Relaxed structures: ThCuAsO

In ThCuAsO, one Th atom in 8 was replaced by Y or Ce. All runs used one cell of 32 atoms, in which the atoms and the lattice relaxed.

Y substituting for Th in ThCuAsO (P4/nmm), 1 in 8, relaxed in r2SCAN (VASP):
{"group": "I4mm", "cell": {"a": 7.899, "c": 16.977}, "sites": [["As", "2a", 0, 0, 0.4136], ["As", "2a", 0, 0, 0.9119], ["As", "4b", 0, 0.5, 0.4122], ["As", "8c", 0.2488, 0.2488, 0.0876], ["Cu", "8d", 0, 0.2486, 0.0002], ["Cu", "8d", 0, 0.2512, 0.5005], ["O", "8d", 0, 0.2494, 0.7492], ["O", "8d", 0, 0.2508, 0.2504], ["Th", "2a", 0, 0, 0.6685], ["Th", "4b", 0, 0.5, 0.1702], ["Th", "8c", 0.2489, 0.2489, 0.3283], ["Y", "2a", 0, 0, 0.1765]]}

Y substituting for Th in ThCuAsO (P4/nmm), 1 in 8, relaxed in PBEsol (VASP):
{"group": "I4mm", "cell": {"a": 7.859, "c": 16.642}, "sites": [["As", "2a", 0, 0, 0.4131], ["As", "2a", 0, 0, 0.9113], ["As", "4b", 0, 0.5, 0.4115], ["As", "8c", 0.2487, 0.2487, 0.0884], ["Cu", "8d", 0, 0.2489, 0], ["Cu", "8d", 0, 0.2513, 0.5005], ["O", "8d", 0, 0.2493, 0.7493], ["O", "8d", 0, 0.2506, 0.2502], ["Th", "2a", 0, 0, 0.6677], ["Th", "4b", 0, 0.5, 0.1695], ["Th", "8c", 0.2489, 0.2489, 0.3292], ["Y", "2a", 0, 0, 0.1754]]}
